MnRh2Cd4 (P4/mmm)

MnRh2Cd4 was derived from MnRh2Ga4 (P4/mmm) by replacing Ga by Cd.

How was it computed?
The geometry is from r2SCAN (our DFT code, 500 eV cutoff) under symmetry constraints. Values from the hybrid HSE06 (our DFT code) and PBEsol (our DFT code) follow a separate relaxation.

Computing times, on virtual CPUs of a shared AMD EPYC server
Method | k-points | One run
r2SCAN (our DFT code) | 7×7×3 | 90 s on 2 CPUs
PBEsol (our DFT code) | 7×7×3 | 99 s on 1 CPU
r2SCAN+SOC (VASP) | 7×7×3 | not given
r2SCAN (our DFT code, second run) | 7×7×3 | 42 s on 2 CPUs
HSE06 (our DFT code) | 7×7×3 | 70 s on 16 CPUs
PBEsol+DMFT (w2dynamics) | 10×10×6 | not given
One run is the wall time to compute the 14-atom cell from scratch, at fixed geometry with those k-points, plus any analysis of its bands, orbitals and charges, which differs between methods. DMFT's k-points and times are for primitive cells, which can have fewer atoms, and one run covers its bands and all the iterations of its loop.

r2SCAN tends to overstate a metal's moments. The formation energy's elemental references include antiferromagnetic fcc Mn. HSE06 tends to make a metal's bands too wide and its moments too large, so a GGA is often nearer to measurement. The density of states is a broadened average over interpolated bands, and can be 20% or more from the value at the Fermi level itself. Bulk MnRh2Cd4 was computed with one antiparallel order, which can lower its symmetry. At its relaxed geometry under PBEsol, the parallel order ends about 55 meV per magnetic atom higher, and no other order was tried.

Where are the atoms?
data_MnRh2Cd4
_symmetry_space_group_name_H-M 'P4/mmm'
_symmetry_Int_Tables_number 123
_cell_length_a 4.44
_cell_length_b 4.44
_cell_length_c 6.589
_cell_angle_alpha 90
_cell_angle_beta 90
_cell_angle_gamma 90
loop_
_atom_site_label
_atom_site_fract_x
_atom_site_fract_y
_atom_site_fract_z
Mn1 0 0 0
Cd1 0 0.5 0.2677
Rh1 0 0 0.5
Rh2 0.5 0.5 0

What does the calculation predict?
Property | r2SCAN | HSE06 | PBEsol
Formation energy (eV/atom) | −0.080 | −0.147 | 0.071
Volume per atom (Å³) | 18.56 | 18.91 | 17.94
Bulk modulus (GPa) | 104 | n/a | 112
Density of states within 0.4 eV of E_F (states/eV per atom) | 0.46 | 0.36 | 0.55
Shear modulus (GPa) | 29 | n/a | 31
Debye temperature from elasticity (K) | 227 | n/a | 233

It has no band gap in r2SCAN. It has none in HSE06 either. Dynamical mean-field theory (PBEsol+DMFT in w2dynamics; U = 6 eV and J = 0.76 eV on Mn d; U = 4.5 eV and J = 0.67 eV on Rh d) describes the paramagnet at 600 K. Such results depend on U and J. The paramagnet is a metal whose carriers scatter strongly off the large moments of Mn, so no mass enhancement is given. It has unscreened d moments of up to 3.7 μB.

What is known of its stability?
At 0 K, PBEsol finds no imaginary vibration at the zone centre.